Relaxed structures: MgGeO3

In MgGeO3, every Ge atom was replaced by Ti or Sn. Each began in the structure of MgGeO3, and the atoms and the lattice relaxed within its symmetry.

MgTiO3 (Cmcm), unstable to distortion according to a learned potential, relaxed in r2SCAN+D3(BJ):
{"group": "Cmcm", "cell": {"a": 2.858, "b": 9.324, "c": 7.158}, "sites": [["Mg", "4c", 0, 0.2564, 0.75], ["O", "4c", 0, 0.0896, 0.25], ["O", "8f", 0, 0.3686, 0.0706], ["Ti", "4a", 0, 0, 0]]}

MgTiO3 (Cmcm), held on the lattice of MgGeO3, relaxed in r2SCAN:
{"group": "Cmcm", "cell": {"a": 2.81, "b": 9.341, "c": 6.931}, "sites": [["Mg", "4c", 0, 0.2554, 0.75], ["O", "4c", 0, 0.091, 0.25], ["O", "8f", 0, 0.3672, 0.0707], ["Ti", "4a", 0, 0, 0]]}

MgTiO3 (Cmcm), held on the lattice of MgGeO3, relaxed in PBEsol:
{"group": "Cmcm", "cell": {"a": 2.82, "b": 9.37, "c": 6.945}, "sites": [["Mg", "4c", 0, 0.2556, 0.75], ["O", "4c", 0, 0.0905, 0.25], ["O", "8f", 0, 0.3678, 0.0707], ["Ti", "4a", 0, 0, 0]]}
